Relaxed structures: GaAlSb2

In GaAlSb2, one Al atom in 7 was replaced by Zn or Cd. All runs used one cell of 28 atoms, in which the atoms and the lattice relaxed.

Zn substituting for Al in GaAlSb2 (R3m), 1 in 7, relaxed in PBEsol (GPAW):
{"group": "R3", "cell": {"a": 11.421, "c": 21.311}, "sites": [["Al", "9b", 0.047, 0.8072, 0.8815], ["Al", "9b", 0.1441, 0.427, 0.2144], ["Ga", "3a", 0, 0, 0.7142], ["Ga", "9b", 0.048, 0.8088, 0.3793], ["Ga", "9b", 0.1446, 0.4317, 0.7136], ["Sb", "3a", 0, 0, 0.0921], ["Sb", "3a", 0, 0, 0.5901], ["Sb", "9b", 0.0466, 0.8134, 0.256], ["Sb", "9b", 0.0489, 0.8098, 0.7563], ["Sb", "9b", 0.1417, 0.4282, 0.5896], ["Sb", "9b", 0.1432, 0.4287, 0.0892], ["Zn", "3a", 0, 0, 0.214]]}

Cd substituting for Al in GaAlSb2 (R3m), 1 in 7, relaxed in PBEsol (GPAW):
{"group": "R3", "cell": {"a": 11.47, "c": 21.418}, "sites": [["Al", "9b", 0.045, 0.8078, 0.5961], ["Al", "9b", 0.1446, 0.4295, 0.9278], ["Cd", "3a", 0, 0, 0.9282], ["Ga", "3a", 0, 0, 0.4288], ["Ga", "9b", 0.0491, 0.8078, 0.095], ["Ga", "9b", 0.1432, 0.4296, 0.4268], ["Sb", "3a", 0, 0, 0.3046], ["Sb", "3a", 0, 0, 0.8005], ["Sb", "9b", 0.0495, 0.8045, 0.9725], ["Sb", "9b", 0.05, 0.8112, 0.4714], ["Sb", "9b", 0.1396, 0.4276, 0.3033], ["Sb", "9b", 0.1437, 0.4284, 0.803]]}
